Relaxed structures: V2OTeI2

Hydrostatic pressure was applied to V2OTeI2. The atoms and the lattice relaxed at each pressure.

V2OTeI2 (P4mm), unstable to distortion according to a learned potential, relaxed in r2SCAN+rVV10 (VASP):
{"group": "P4mm", "cell": {"a": 3.869, "c": 9.163}, "sites": [["I", "1a", 0, 0, 0.5837], ["I", "1b", 0.5, 0.5, 0.2994], ["O", "1a", 0, 0, 0.1034], ["Te", "1b", 0.5, 0.5, 0.8625], ["V", "2c", 0, 0.5, 0.0755]]}

V2OTeI2 (P4mm), unstable to distortion according to a learned potential, relaxed in rev-vdW-DF2 (VASP):
{"group": "P4mm", "cell": {"a": 3.872, "c": 9.001}, "sites": [["I", "1a", 0, 0, 0.5852], ["I", "1b", 0.5, 0.5, 0.3047], ["O", "1a", 0, 0, 0.1005], ["Te", "1b", 0.5, 0.5, 0.857], ["V", "2c", 0, 0.5, 0.0763]]}

V2OTeI2 (P4mm), at 2 GPa, relaxed in r2SCAN+rVV10 (VASP):
{"group": "P4mm", "cell": {"a": 3.856, "c": 8.759}, "sites": [["I", "1a", 0, 0, 0.5846], ["I", "1b", 0.5, 0.5, 0.3074], ["O", "1a", 0, 0, 0.1046], ["Te", "1b", 0.5, 0.5, 0.8528], ["V", "2c", 0, 0.5, 0.0753]]}

V2OTeI2 (P4mm), at 2 GPa, relaxed in rev-vdW-DF2 (VASP):
{"group": "P4mm", "cell": {"a": 3.856, "c": 8.685}, "sites": [["I", "1a", 0, 0, 0.5849], ["I", "1b", 0.5, 0.5, 0.3109], ["O", "1a", 0, 0, 0.1024], ["Te", "1b", 0.5, 0.5, 0.8495], ["V", "2c", 0, 0.5, 0.0761]]}

V2OTeI2 (P4mm), at 4 GPa, relaxed in r2SCAN+rVV10 (VASP):
{"group": "P4mm", "cell": {"a": 3.84, "c": 8.545}, "sites": [["I", "1a", 0, 0, 0.5843], ["I", "1b", 0.5, 0.5, 0.3115], ["O", "1a", 0, 0, 0.1061], ["Te", "1b", 0.5, 0.5, 0.8478], ["V", "2c", 0, 0.5, 0.0752]]}

V2OTeI2 (P4mm), at 4 GPa, relaxed in rev-vdW-DF2 (VASP):
{"group": "P4mm", "cell": {"a": 3.838, "c": 8.495}, "sites": [["I", "1a", 0, 0, 0.584], ["I", "1b", 0.5, 0.5, 0.3145], ["O", "1a", 0, 0, 0.1044], ["Te", "1b", 0.5, 0.5, 0.8452], ["V", "2c", 0, 0.5, 0.076]]}

V2OTeI2 (P4mm), at 8 GPa, relaxed in r2SCAN+rVV10 (VASP):
{"group": "P4mm", "cell": {"a": 3.81, "c": 8.263}, "sites": [["I", "1a", 0, 0, 0.5831], ["I", "1b", 0.5, 0.5, 0.3167], ["O", "1a", 0, 0, 0.109], ["Te", "1b", 0.5, 0.5, 0.8414], ["V", "2c", 0, 0.5, 0.0749]]}

V2OTeI2 (P4mm), at 8 GPa, relaxed in rev-vdW-DF2 (VASP):
{"group": "P4mm", "cell": {"a": 3.808, "c": 8.21}, "sites": [["I", "1a", 0, 0, 0.5827], ["I", "1b", 0.5, 0.5, 0.3196], ["O", "1a", 0, 0, 0.1075], ["Te", "1b", 0.5, 0.5, 0.8389], ["V", "2c", 0, 0.5, 0.0757]]}
